Crystal record: Zr3WMo2N6 (R3)

The starting structure is that of MoN (P6_3/mmc), with 1/2 of the Mo replaced by Zr and 1/6 of the Mo replaced by W in one ordered arrangement.

Method
Structure relaxed by PBEsol in a DFT program. Relaxed separately: the machine-learned potential MACE-MPA-0.

Computing times, on virtual CPUs of a shared Intel Xeon (Granite Rapids) server
Method | k-points | One run
PBEsol | 7×7×7 | 2.1 min on 1 CPU
r2SCAN+SOC | 7×7×7 | 83 s on 16 CPUs
MACE-MPA-0 | n/a | under 1 s on 1 CPU
One run is the wall time to compute the 12-atom cell from scratch, at fixed geometry with those k-points, plus any analysis of its bands, orbitals and charges, which differs between methods.

The density of states is a broadened average over interpolated bands, and can be 20% or more from the value at the Fermi level itself. The k-mesh alone can make changes of about 3% in the density of states, so its trend here is hardly resolved.

Structure
data_Zr3WMo2N6
_symmetry_space_group_name_H-M 'R3'
_symmetry_Int_Tables_number 146
_cell_length_a 5.1
_cell_length_b 5.1
_cell_length_c 17.383
_cell_angle_alpha 90
_cell_angle_beta 90
_cell_angle_gamma 120
loop_
_atom_site_label
_atom_site_fract_x
_atom_site_fract_y
_atom_site_fract_z
N1 0.3402 0.0059 0.2521
N2 0.3205 0.3208 0.0813
Zr1 0 0 0.8322
Zr2 0 0 0.5012
Zr3 0 0 0.332
Mo1 0 0 0.6664
Mo2 0 0 0.167
W1 0 0 0.0012

Properties
Formation energy (eV/atom): PBEsol gives −1.063, MACE-MPA-0 gives −0.842
Bulk modulus (GPa): PBEsol gives 309
Density of states within 0.4 eV of E_F (states/eV per atom): PBEsol gives 0.26
Shear modulus (GPa): PBEsol gives 157

Stability
At 0 K, PBEsol finds no imaginary vibration at the zone centre, though MACE-MPA-0 finds it unstable against strain.